Relaxed structures: GeSi4C5

In GeSi4C5, every Si atom was replaced by Sn or Pb. Each began in the structure of GeSi4C5, and the atoms and the lattice relaxed within its symmetry.

GeSi4C5 (R3m), unstable to distortion according to a learned potential, relaxed in rev-vdW-DF2 (VASP):
{"group": "R3m", "cell": {"a": 2.942, "c": 47.138}, "sites": [["C", "3a", 0, 0, 0.1179], ["C", "3a", 0, 0, 0.2423], ["C", "3a", 0, 0, 0.2744], ["C", "3a", 0, 0, 0.8648], ["C", "3a", 0, 0, 0.897], ["Ge", "3a", 0, 0, 0.0746], ["Si", "3a", 0, 0, 0.4649], ["Si", "3a", 0, 0, 0.5156], ["Si", "3a", 0, 0, 0.6239], ["Si", "3a", 0, 0, 0.6747]]}

GeSn4C5 (R3m), unstable to distortion according to a learned potential, relaxed in rev-vdW-DF2 (VASP):
{"group": "R3m", "cell": {"a": 3.368, "c": 51.996}, "sites": [["C", "3a", 0, 0, 0.1029], ["C", "3a", 0, 0, 0.1302], ["C", "3a", 0, 0, 0.7295], ["C", "3a", 0, 0, 0.7565], ["C", "3a", 0, 0, 0.8884], ["Ge", "3a", 0, 0, 0.9266], ["Sn", "3a", 0, 0, 0.3188], ["Sn", "3a", 0, 0, 0.376], ["Sn", "3a", 0, 0, 0.4824], ["Sn", "3a", 0, 0, 0.5388]]}

GePb4C5 (R3m), unstable to distortion according to a learned potential, relaxed in rev-vdW-DF2 (VASP):
{"group": "R3m", "cell": {"a": 3.528, "c": 55.768}, "sites": [["C", "3a", 0, 0, 0.101], ["C", "3a", 0, 0, 0.1247], ["C", "3a", 0, 0, 0.7287], ["C", "3a", 0, 0, 0.7524], ["C", "3a", 0, 0, 0.8988], ["Ge", "3a", 0, 0, 0.9321], ["Pb", "3a", 0, 0, 0.3123], ["Pb", "3a", 0, 0, 0.3731], ["Pb", "3a", 0, 0, 0.4806], ["Pb", "3a", 0, 0, 0.5464]]}
